Crystal record: RhPS (Pmn21)

This crystal was built from CoAsS (P21) by replacing Co by Rh, then replacing As by P.

VASP relaxed the cell in r2SCAN, with PBE PAW potentials (P, S, Rh_pv), a 450 eV cutoff, Gaussian smearing of 0.1 eV. That geometry also served for the hybrid HSE06 (VASP) and RPA@r2SCAN (VASP). A copy was also relaxed with PBEsol (VASP).

Computing times, on virtual CPUs of a shared AMD EPYC server
Method | k-points | One run
r2SCAN (VASP) | 9×6×7 | not given
PBEsol (VASP) | 9×6×7 | not given
revTPSS (VASP) | 9×6×7 | not given
HSE06 (VASP) | 5×3×4 | not given
sX-LDA (VASP) | 5×3×4 | not given
RPA@r2SCAN (VASP) | n/a | not given
PBEsol+DMFT (w2dynamics) | 10×8×6 | 8 min on 8 CPUs
One run is the wall time to compute the 6-atom cell from scratch, at fixed geometry with those k-points, plus any analysis of its bands, orbitals and charges, which differs between methods. The RPA's time for a cell covers about twenty starts of its program, on the primitive cell and several k-meshes, which count as one run. DMFT's k-points and times are for primitive cells, which can have fewer atoms, and one run covers its bands and all the iterations of its loop.

The formation energy's elemental references include orthorhombic P and the S8 molecule. The RPA's numerical error is about 5 meV per atom in a crystal with a clear gap and 15 in one without, or at times three times that, so it doesn't resolve smaller differences.

data_RhPS
_symmetry_space_group_name_H-M 'Pmn21'
_symmetry_Int_Tables_number 31
_cell_length_a 3.557
_cell_length_b 4.63
_cell_length_c 5.66
_cell_angle_alpha 90
_cell_angle_beta 90
_cell_angle_gamma 90
loop_
_atom_site_label
_atom_site_fract_x
_atom_site_fract_y
_atom_site_fract_z
S1 0 0.4304 0.6103
Rh1 0 0.2367 0
P1 0 0.0557 0.3836

At 0 K, PBEsol finds no imaginary vibration at the zone centre.

Property | Method and value
Band gap (eV) | r2SCAN gives 0.66, HSE06 gives 1.23, PBEsol gives 0.51
Formation energy (eV/atom) | r2SCAN gives −0.835, PBEsol gives −0.805, RPA@r2SCAN gives −0.814
Volume per atom (Å³) | r2SCAN gives 15.53, PBEsol gives 15.18
Bulk modulus (GPa) | r2SCAN gives 168, PBEsol gives 179
Harmonic-mean electron mass (m_e) | r2SCAN gives 0.473
Harmonic-mean hole mass (m_e) | r2SCAN gives 0.66, PBEsol gives 0.43

In r2SCAN the gap is indirect; the conduction edge is mainly Rh d. Dynamical mean-field theory (PBEsol+DMFT in w2dynamics; U = 4.5 eV and J = 0.67 eV on Rh d; a static U of 2 eV on P p and 3 eV on S p) describes the paramagnet at 600 K. Such results depend on U and J, and a gap is typically 0.6 eV off. The paramagnet is an insulator, whose gap is set by a wide band with few states. It has a gap of about 0.7 eV and no large unscreened d moment.